Relaxed structures: Cr3Si

One point defect at a time was put into Cr3Si: Si vacancy; Si-on-Cr antisite. The perfect cell has 32 atoms. Its lattice was held, and the atoms relaxed.

A neutral Si vacancy in Cr3Si (Pm-3n), 32-atom cell, relaxed in PBE (Quantum ESPRESSO):
{"group": "Im-3", "cell": {"a": 9.024}, "sites": [["Cr", "24g", 0, 0.2445, 0.1225], ["Cr", "24g", 0, 0.2498, 0.3746], ["Si", "6b", 0, 0, 0.5], ["Si", "8c", 0.25, 0.25, 0.25]]}

A neutral Si-on-Cr antisite in Cr3Si (Pm-3n), 32-atom cell, relaxed in PBE (Quantum ESPRESSO):
{"group": "I-4m2", "cell": {"a": 9.024, "c": 9.024}, "sites": [["Cr", "2b", 0, 0, 0.5], ["Cr", "2c", 0, 0.5, 0.25], ["Cr", "2d", 0, 0.5, 0.75], ["Cr", "4e", 0, 0, 0.2516], ["Cr", "4f", 0, 0.5, 0.501], ["Cr", "16j", 0.125, 0.2497, 0.3754], ["Cr", "16j", 0.1257, 0.2493, 0.8755], ["Si", "2a", 0, 0, 0], ["Si", "8i", 0, 0.2497, 0.6255], ["Si", "8i", 0, 0.2518, 0.1268]]}
